Relaxed structures: SnGe3SSe3

In SnGe3SSe3, every Ge atom was replaced by Cd or Pb. Each began in the structure of SnGe3SSe3, and the atoms and the lattice relaxed within its symmetry.

SnGe3SSe3 (R3m), relaxed in PBEsol (our DFT code):
{"group": "R3m", "cell": {"a": 3.943, "c": 39.599}, "sites": [["Ge", "3a", 0, 0, 0.0018], ["Ge", "3a", 0, 0, 0.4918], ["Ge", "3a", 0, 0, 0.7504], ["S", "3a", 0, 0, 0.1262], ["Se", "3a", 0, 0, 0.3807], ["Se", "3a", 0, 0, 0.6322], ["Se", "3a", 0, 0, 0.8704], ["Sn", "3a", 0, 0, 0.2466]]}

SnGe3SSe3 (R3m), relaxed in MS0 (VASP):
{"group": "R3m", "cell": {"a": 3.97, "c": 40.407}, "sites": [["Ge", "3a", 0, 0, 0.2512], ["Ge", "3a", 0, 0, 0.5079], ["Ge", "3a", 0, 0, 0.9992], ["S", "3a", 0, 0, 0.8726], ["Se", "3a", 0, 0, 0.1283], ["Se", "3a", 0, 0, 0.3675], ["Se", "3a", 0, 0, 0.6194], ["Sn", "3a", 0, 0, 0.754]]}

SnGe3SSe3 (R3m), relaxed in LDA (CP2K):
{"group": "R3m", "cell": {"a": 3.906, "c": 39.583}, "sites": [["Ge", "3a", 0, 0, 0.0011], ["Ge", "3a", 0, 0, 0.4916], ["Ge", "3a", 0, 0, 0.7498], ["S", "3a", 0, 0, 0.1269], ["Se", "3a", 0, 0, 0.3811], ["Se", "3a", 0, 0, 0.6325], ["Se", "3a", 0, 0, 0.871], ["Sn", "3a", 0, 0, 0.246]]}

SnCd3SSe3 (R3m), relaxed in r2SCAN (VASP):
{"group": "R3m", "cell": {"a": 4.045, "c": 39.598}, "sites": [["Cd", "3a", 0, 0, 0.2478], ["Cd", "3a", 0, 0, 0.5048], ["Cd", "3a", 0, 0, 0.9967], ["S", "3a", 0, 0, 0.8759], ["Se", "3a", 0, 0, 0.1301], ["Se", "3a", 0, 0, 0.3714], ["Se", "3a", 0, 0, 0.6226], ["Sn", "3a", 0, 0, 0.7508]]}

SnCd3SSe3 (R3m), relaxed in MS0 (VASP):
{"group": "R3m", "cell": {"a": 4.046, "c": 39.554}, "sites": [["Cd", "3a", 0, 0, 0.248], ["Cd", "3a", 0, 0, 0.5045], ["Cd", "3a", 0, 0, 0.9968], ["S", "3a", 0, 0, 0.8757], ["Se", "3a", 0, 0, 0.1298], ["Se", "3a", 0, 0, 0.3716], ["Se", "3a", 0, 0, 0.6228], ["Sn", "3a", 0, 0, 0.7507]]}

SnCd3SSe3 (R3m), relaxed in LDA (CP2K):
{"group": "R3m", "cell": {"a": 3.977, "c": 38.776}, "sites": [["Cd", "3a", 0, 0, 0.2479], ["Cd", "3a", 0, 0, 0.5049], ["Cd", "3a", 0, 0, 0.9967], ["S", "3a", 0, 0, 0.8755], ["Se", "3a", 0, 0, 0.1294], ["Se", "3a", 0, 0, 0.372], ["Se", "3a", 0, 0, 0.623], ["Sn", "3a", 0, 0, 0.7508]]}

SnPb3SSe3 (R3m), relaxed in MS0 (VASP):
{"group": "R3m", "cell": {"a": 4.292, "c": 42.083}, "sites": [["Pb", "3a", 0, 0, 0.0005], ["Pb", "3a", 0, 0, 0.2481], ["Pb", "3a", 0, 0, 0.5014], ["S", "3a", 0, 0, 0.8742], ["Se", "3a", 0, 0, 0.1244], ["Se", "3a", 0, 0, 0.3765], ["Se", "3a", 0, 0, 0.6239], ["Sn", "3a", 0, 0, 0.7509]]}

SnPb3SSe3 (R3m), relaxed in LDA (CP2K):
{"group": "R3m", "cell": {"a": 4.192, "c": 41.089}, "sites": [["Pb", "3a", 0, 0, 0], ["Pb", "3a", 0, 0, 0.2477], ["Pb", "3a", 0, 0, 0.5017], ["S", "3a", 0, 0, 0.8745], ["Se", "3a", 0, 0, 0.125], ["Se", "3a", 0, 0, 0.3764], ["Se", "3a", 0, 0, 0.6238], ["Sn", "3a", 0, 0, 0.7508]]}

SnCd3SSe3 (R3m), held on the lattice of SnGe3SSe3, relaxed in PBEsol (our DFT code):
{"group": "R3m", "cell": {"a": 3.941, "c": 39.677}, "sites": [["Cd", "3a", 0, 0, 0.2477], ["Cd", "3a", 0, 0, 0.5052], ["Cd", "3a", 0, 0, 0.9964], ["S", "3a", 0, 0, 0.8757], ["Se", "3a", 0, 0, 0.13], ["Se", "3a", 0, 0, 0.3715], ["Se", "3a", 0, 0, 0.6227], ["Sn", "3a", 0, 0, 0.7508]]}

SnCd3SSe3 (R3m), held on the lattice of SnGe3SSe3, relaxed in r2SCAN (VASP) (doubtful: it relaxed to a cell whose proportions differ from the given one's by over 8%):
{"group": "R3m", "cell": {"a": 3.936, "c": 43.086}, "sites": [["Cd", "3a", 0, 0, 0.2479], ["Cd", "3a", 0, 0, 0.505], ["Cd", "3a", 0, 0, 0.9965], ["S", "3a", 0, 0, 0.8761], ["Se", "3a", 0, 0, 0.1303], ["Se", "3a", 0, 0, 0.3711], ["Se", "3a", 0, 0, 0.6225], ["Sn", "3a", 0, 0, 0.7507]]}

SnCd3SSe3 (R3m), held on the lattice of SnGe3SSe3, relaxed in MS0 (VASP):
{"group": "R3m", "cell": {"a": 3.969, "c": 40.398}, "sites": [["Cd", "3a", 0, 0, 0.2481], ["Cd", "3a", 0, 0, 0.5047], ["Cd", "3a", 0, 0, 0.9967], ["S", "3a", 0, 0, 0.8759], ["Se", "3a", 0, 0, 0.1297], ["Se", "3a", 0, 0, 0.3715], ["Se", "3a", 0, 0, 0.6228], ["Sn", "3a", 0, 0, 0.7505]]}

SnCd3SSe3 (R3m), held on the lattice of SnGe3SSe3, relaxed in LDA (CP2K):
{"group": "R3m", "cell": {"a": 3.905, "c": 39.635}, "sites": [["Cd", "3a", 0, 0, 0.2479], ["Cd", "3a", 0, 0, 0.5049], ["Cd", "3a", 0, 0, 0.9966], ["S", "3a", 0, 0, 0.8755], ["Se", "3a", 0, 0, 0.1293], ["Se", "3a", 0, 0, 0.3721], ["Se", "3a", 0, 0, 0.623], ["Sn", "3a", 0, 0, 0.7507]]}
